Relaxed structures: CoNi2Ga

In CoNi2Ga, a fraction x of the Co atoms was replaced by Ag. Every composition used one cell of 8 atoms with 2 of these sites, and the atoms and the lattice relaxed.

CoAgNi4Ga2 (I4/mmm), spin-polarized, relaxed in PBEsol:
{"group": "I4/mmm", "cell": {"a": 5.194, "c": 7.041}, "sites": [["Ag", "2a", 0, 0, 0], ["Co", "2b", 0, 0, 0.5], ["Ga", "4c", 0, 0.5, 0], ["Ni", "8f", 0.25, 0.25, 0.25]]}

CoAgNi4Ga2 (I4/mmm), spin-polarized, relaxed in r2SCAN+rVV10:
{"group": "I4/mmm", "cell": {"a": 5.334, "c": 6.761}, "sites": [["Ag", "2a", 0, 0, 0], ["Co", "2b", 0, 0, 0.5], ["Ga", "4c", 0, 0.5, 0], ["Ni", "8f", 0.25, 0.25, 0.25]]}

CoAgNi4Ga2 (I4/mmm), spin-polarized, relaxed in HSE06:
{"group": "I4/mmm", "cell": {"a": 5.367, "c": 6.844}, "sites": [["Ag", "2a", 0, 0, 0], ["Co", "2b", 0, 0, 0.5], ["Ga", "4c", 0, 0.5, 0], ["Ni", "8f", 0.25, 0.25, 0.25]]}

AgNi2Ga (P4/mmm), relaxed in r2SCAN+rVV10:
{"group": "P4/mmm", "cell": {"a": 3.827, "c": 3.455}, "sites": [["Ag", "1a", 0, 0, 0], ["Ga", "1c", 0.5, 0.5, 0], ["Ni", "2e", 0, 0.5, 0.5]]}
